Computed properties of Sr2CaPbSe4 (P2/m)

The starting structure is a calculated one from the Alexandria database (agm004824649).

Structure relaxed by r2SCAN in the program VASP. Relaxed separately: the hybrid HSE06 (VASP), PBEsol (VASP) and the machine-learned potential MACE-MPA-0.

Computing times, on virtual CPUs of a shared Intel Xeon server
Method | k-points | One run
r2SCAN (VASP) | 4×6×4 | not given
r2SCAN (GPAW) | 4×6×4 | 6.3 min on 8 CPUs
PBEsol (VASP) | 4×6×4 | not given
mBJ (VASP) | 4×6×4 | not given
HLE17 (VASP) | 4×6×4 | not given
DD-r2SCANH (VASP) | 2×3×2 | not given
HSE06 (VASP) | 2×4×2 | not given
MACE-MPA-0 | n/a | under 1 s on 1 CPU
One run is the wall time to compute the 8-atom cell from scratch, at fixed geometry with those k-points, plus any analysis of its bands, orbitals and charges, which differs between methods. One run of DD-r2SCANH (VASP) leaves out the run for its permittivity. Semilocal runs correct the energies, forces and stresses of HSE06 (VASP) for a coarse k-mesh, and a single run's time leaves them out.

Spin-orbit coupling is left out of the properties listed below, though the crystal holds Pb. The HSE06 k-mesh is coarse, which can put its gap about 0.05 eV off.

The crystal is monoclinic, P2/m (No. 10), with a = 7.553 Å, b = 4.369 Å, c = 7.590 Å, β = 109.4°. Its sites are Ca 1e (1/2, 1/2, 0); Se 2m (0.741, 0, 0.242), 2n (0.255, 1/2, 0.245); Sr 1a (0, 0, 0), 1f (0, 1/2, 1/2); Pb 1g (1/2, 0, 1/2). Sr has 6 Se at 3.09 to 3.15 Å; Ca has 6 Se at 3.03 to 3.04 Å; Pb has 6 Se at 3.09 Å.

Band gap (eV): r2SCAN gives 2.63, HSE06 gives 2.92, PBEsol gives 2.06
Formation energy (eV/atom): r2SCAN gives −1.922, HSE06 gives −1.823, PBEsol gives −1.664, MACE-MPA-0 gives −1.679
Volume per atom (Å³): r2SCAN gives 29.52, HSE06 gives 29.44, PBEsol gives 28.52, MACE-MPA-0 gives 29.88
Bulk modulus (GPa): r2SCAN gives 48, PBEsol gives 49, MACE-MPA-0 gives 44
Harmonic-mean electron mass (m_e): HSE06 gives 0.301
Harmonic-mean hole mass (m_e): r2SCAN gives 0.67, HSE06 gives 0.64, PBEsol gives 0.61

In r2SCAN the gap is indirect; the valence edge is mainly Se p and Pb s; the conduction edge is mainly Pb p and Se s.

At 0 K, MACE-MPA-0 finds no imaginary vibration in a supercell of 16 atoms.